Relaxed structures: CrRu2MoN4

In CrRu2MoN4, every Cr atom was replaced by Ti or V. Each began in the structure of CrRu2MoN4, and the atoms and the lattice relaxed within its symmetry.

CrRu2MoN4 (P-3m1), unstable to distortion according to a learned potential, relaxed in PBEsol (VASP):
{"group": "P-3m1", "cell": {"a": 2.799, "c": 10.999}, "sites": [["Cr", "1a", 0, 0, 0], ["Mo", "1b", 0, 0, 0.5], ["N", "2d", "1/3", "2/3", 0.1074], ["N", "2d", "1/3", "2/3", 0.3785], ["Ru", "2c", 0, 0, 0.2366]]}

TiRu2MoN4 (P-3m1), unstable to distortion according to a learned potential, relaxed in PBEsol (VASP):
{"group": "P-3m1", "cell": {"a": 2.854, "c": 10.998}, "sites": [["Mo", "1b", 0, 0, 0.5], ["N", "2d", "1/3", "2/3", 0.112], ["N", "2d", "1/3", "2/3", 0.3774], ["Ru", "2c", 0, 0, 0.2496], ["Ti", "1a", 0, 0, 0]]}

VRu2MoN4 (P-3m1), unstable to distortion according to a learned potential, relaxed in PBEsol (VASP):
{"group": "P-3m1", "cell": {"a": 2.812, "c": 11.029}, "sites": [["Mo", "1b", 0, 0, 0.5], ["N", "2d", "1/3", "2/3", 0.107], ["N", "2d", "1/3", "2/3", 0.3766], ["Ru", "2c", 0, 0, 0.245], ["V", "1a", 0, 0, 0]]}

TiRu2MoN4 (P-3m1), held on the lattice of CrRu2MoN4, relaxed in r2SCAN (VASP):
{"group": "P-3m1", "cell": {"a": 2.831, "c": 11.063}, "sites": [["Mo", "1b", 0, 0, 0.5], ["N", "2d", "1/3", "2/3", 0.11], ["N", "2d", "1/3", "2/3", 0.3761], ["Ru", "2c", 0, 0, 0.25], ["Ti", "1a", 0, 0, 0]]}

TiRu2MoN4 (P-3m1), held on the lattice of CrRu2MoN4, relaxed in PBEsol (VASP):
{"group": "P-3m1", "cell": {"a": 2.799, "c": 10.999}, "sites": [["Mo", "1b", 0, 0, 0.5], ["N", "2d", "1/3", "2/3", 0.1126], ["N", "2d", "1/3", "2/3", 0.3765], ["Ru", "2c", 0, 0, 0.2483], ["Ti", "1a", 0, 0, 0]]}
